Relaxed structures: SrZn2Al5

Films of SrZn2Al5 were cut with (010) or (100) faces. Each has the bulk's composition, and bare surfaces. Indices refer to the conventional cell of the ordered crystal (Immm). The in-plane lattice was held at the bulk's, and all atoms relaxed.

SrZn2Al5 (Immm), relaxed in r2SCAN+D4:
{"group": "Immm", "cell": {"a": 4.171, "b": 7.28, "c": 9.949}, "sites": [["Al", "2d", 0, 0.5, 0], ["Al", "8l", 0, 0.1831, 0.3581], ["Sr", "2a", 0, 0, 0], ["Zn", "4j", 0, 0.5, 0.2531]]}

The (010) surface of SrZn2Al5 (Immm), 14.6 Å film, relaxed in r2SCAN+D4:
32
Lattice="4.1706 0 0 0 9.9484 0 0 0 26.6422" pbc="T T F"
Al 2.085 1.357 6.556
Al 2.085 8.591 6.556
Zn 0 2.485 7.682
Sr 2.085 4.974 7.694
Zn 0 7.463 7.682
Al 0 0 8.072
Al 2.085 1.42 9.27
Al 2.085 8.528 9.27
Al 0 3.523 10.049
Al 0 6.425 10.049
Al 2.085 4.974 11.34
Zn 2.085 2.475 11.54
Zn 2.085 7.473 11.54
Sr 0 0 11.609
Al 0 3.555 12.774
Al 0 6.394 12.774
Al 2.085 1.42 13.868
Al 2.085 8.529 13.868
Sr 2.085 4.974 15.033
Zn 0 2.499 15.102
Zn 0 7.45 15.102
Al 0 0 15.303
Al 2.085 1.451 16.593
Al 2.085 8.497 16.593
Al 0 3.554 17.372
Al 0 6.394 17.372
Al 2.085 4.974 18.571
Sr 0 0 18.948
Zn 2.085 2.489 18.96
Zn 2.085 7.46 18.96
Al 0 3.617 20.087
Al 0 6.331 20.087

The (100) surface of SrZn2Al5 (Immm), 10.4 Å film, relaxed in r2SCAN:
40
Lattice="7.2995 0 0 0 9.9938 0 0 0 21.3227" pbc="T T F"
Zn 0 2.489 6.44
Sr 3.65 4.997 6.402
Zn 0 7.504 6.44
Al 2.332 1.401 6.511
Al 4.967 1.401 6.511
Al 0 4.997 6.53
Al 2.332 8.593 6.511
Al 4.967 8.593 6.511
Sr 0 0 8.547
Al 1.335 3.565 8.544
Al 5.965 3.565 8.544
Al 1.335 6.429 8.544
Al 5.965 6.429 8.544
Al 3.65 0 8.577
Zn 3.65 2.546 8.589
Zn 3.65 7.448 8.589
Al 2.309 1.43 10.661
Al 4.991 1.43 10.661
Zn 0 2.475 10.661
Al 0 4.997 10.661
Sr 3.65 4.997 10.661
Zn 0 7.519 10.661
Al 2.309 8.563 10.661
Al 4.991 8.563 10.661
Al 3.65 0 12.746
Zn 3.65 2.546 12.734
Zn 3.65 7.448 12.734
Sr 0 0 12.776
Al 1.335 3.565 12.779
Al 5.965 3.565 12.779
Al 1.335 6.429 12.779
Al 5.965 6.429 12.779
Al 2.332 1.401 14.812
Al 4.967 1.401 14.812
Al 0 4.997 14.793
Al 2.332 8.593 14.812
Al 4.967 8.593 14.812
Zn 0 2.489 14.883
Sr 3.65 4.997 14.921
Zn 0 7.504 14.883

The (100) surface of SrZn2Al5 (Immm), 10.4 Å film, relaxed in PBEsol:
40
Lattice="7.3028 0 0 0 9.9295 0 0 0 21.3227" pbc="T T F"
Al 2.328 1.399 6.536
Al 4.975 1.399 6.536
Zn 0 2.466 6.463
Al 0 4.965 6.509
Sr 3.651 4.965 6.461
Zn 0 7.464 6.463
Al 2.328 8.53 6.536
Al 4.975 8.53 6.536
Sr 0 0 8.564
Al 3.651 0 8.594
Zn 3.651 2.54 8.609
Al 1.338 3.535 8.558
Al 5.965 3.535 8.558
Al 1.338 6.394 8.558
Al 5.965 6.394 8.558
Zn 3.651 7.389 8.609
Al 2.303 1.435 10.661
Al 5 1.435 10.661
Zn 0 2.449 10.661
Al 0 4.965 10.661
Sr 3.651 4.965 10.661
Zn 0 7.48 10.661
Al 2.303 8.494 10.661
Al 5 8.494 10.661
Al 3.651 0 12.729
Zn 3.651 2.54 12.713
Zn 3.651 7.389 12.713
Sr 0 0 12.759
Al 1.338 3.535 12.765
Al 5.965 3.535 12.765
Al 1.338 6.394 12.765
Al 5.965 6.394 12.765
Al 2.328 1.399 14.787
Al 4.975 1.399 14.787
Al 0 4.965 14.814
Al 2.328 8.53 14.787
Al 4.975 8.53 14.787
Zn 0 2.466 14.86
Sr 3.651 4.965 14.862
Zn 0 7.464 14.86

The (100) surface of SrZn2Al5 (Immm), 10.4 Å film, relaxed in r2SCAN+D4:
40
Lattice="7.2798 0 0 0 9.9484 0 0 0 21.3227" pbc="T T F"
Sr 3.64 4.974 6.406
Al 2.326 1.397 6.522
Al 4.954 1.397 6.522
Zn 0 2.476 6.452
Al 0 4.974 6.539
Zn 0 7.473 6.452
Al 2.326 8.552 6.522
Al 4.954 8.552 6.522
Sr 0 0 8.554
Al 3.64 0 8.584
Zn 3.64 2.537 8.598
Al 1.332 3.547 8.552
Al 5.948 3.547 8.552
Al 1.332 6.401 8.552
Al 5.948 6.401 8.552
Zn 3.64 7.412 8.598
Al 2.301 1.427 10.661
Al 4.978 1.427 10.661
Zn 0 2.461 10.661
Al 0 4.974 10.661
Sr 3.64 4.974 10.661
Zn 0 7.487 10.661
Al 2.301 8.521 10.661
Al 4.978 8.521 10.661
Al 3.64 0 12.738
Zn 3.64 2.537 12.725
Zn 3.64 7.412 12.725
Sr 0 0 12.769
Al 1.332 3.547 12.77
Al 5.948 3.547 12.77
Al 1.332 6.401 12.77
Al 5.948 6.401 12.77
Al 2.326 1.397 14.801
Al 4.954 1.397 14.801
Al 0 4.974 14.784
Al 2.326 8.552 14.801
Al 4.954 8.552 14.801
Zn 0 2.476 14.871
Sr 3.64 4.974 14.916
Zn 0 7.473 14.871
